Ba2SrRuSb2O6 (P-3m1)

Ba2SrRuSb2O6 was derived from Ba3FeSb2O6 (P-3m1) by replacing Fe by Ru, then replacing 33.3% of the Ba by Sr in an ordered pattern.

How was it computed?
We optimised the atoms and lattice with plane-wave r2SCAN in VASP, keeping the symmetry. We then ran the hybrid HSE06 (VASP) on the result. For comparison we relaxed it with PBEsol (VASP).

Computing times, on virtual CPUs of a shared AMD EPYC server
Method | k-points | One run
r2SCAN (VASP) | 7×7×5 | not given
r2SCAN (GPAW) | 7×7×5 | 11 min on 8 CPUs
PBEsol (VASP) | 7×7×5 | not given
SCAN (VASP) | 7×7×5 | not given
OFR2 (VASP) | 7×7×5 | not given
HSE06 (VASP) | 8×8×6 | not given
PBEsol+DMFT (w2dynamics) | 8×8×6 | not given
One run is the wall time to compute the 12-atom cell from scratch, at fixed geometry with those k-points, plus any analysis of its bands, orbitals and charges, which differs between methods. HSE06 (VASP) takes its exact exchange from every second k-point along each axis. DMFT's k-points and times are for primitive cells, which can have fewer atoms, and one run covers its bands and all the iterations of its loop.

HSE06 tends to make a metal's bands too wide and its moments too large, so a GGA is often nearer to measurement. The density of states is a broadened average over interpolated bands, and can be 20% or more from the value at the Fermi level itself. The k-mesh alone can make changes of about 3% in the density of states, so its trend here is hardly resolved.

Where are the atoms?
{"space_group": "P-3m1 (No. 164)", "abc_angstrom": [5.753, 5.753, 6.874], "angles": [90, 90, 120], "sites": [["O", "6i", 0.3353, 0.1676, 0.3059], ["Ru", "1b", 0, 0, 0.5], ["Sb", "2d", 0.6667, 0.3333, 0.1328], ["Sr", "1a", 0, 0, 0], ["Ba", "2d", 0.3333, 0.6667, 0.3637]]}

What does the calculation predict?
Property | Method and value
Formation energy (eV/atom) | r2SCAN gives −1.906, PBEsol gives −1.787
Volume per atom (Å³) | r2SCAN gives 16.42, PBEsol gives 15.96
Density of states within 0.4 eV of E_F (states/eV per atom) | r2SCAN gives 0.29, HSE06 gives 0.22, PBEsol gives 0.36

It has no band gap in r2SCAN, and the states at the Fermi level are mainly Ru d and O p. It has none in HSE06 either. Dynamical mean-field theory (PBEsol+DMFT in w2dynamics; U = 4.8 eV and J = 0.62 eV on Ru d; a static U of 8 eV on O p and 2 eV on Sb p) describes the paramagnet at 600 K. Such results depend on U and J, and some true Mott insulators stay metals. The paramagnet is a Fermi liquid. It has a mass enhancement of 1.0 and no large unscreened d moment.

What is known of its stability?
At 0 K, the machine-learned potential MACE-MPA-0 finds it unstable, with imaginary vibration at the zone centre (down to 82i cm⁻¹).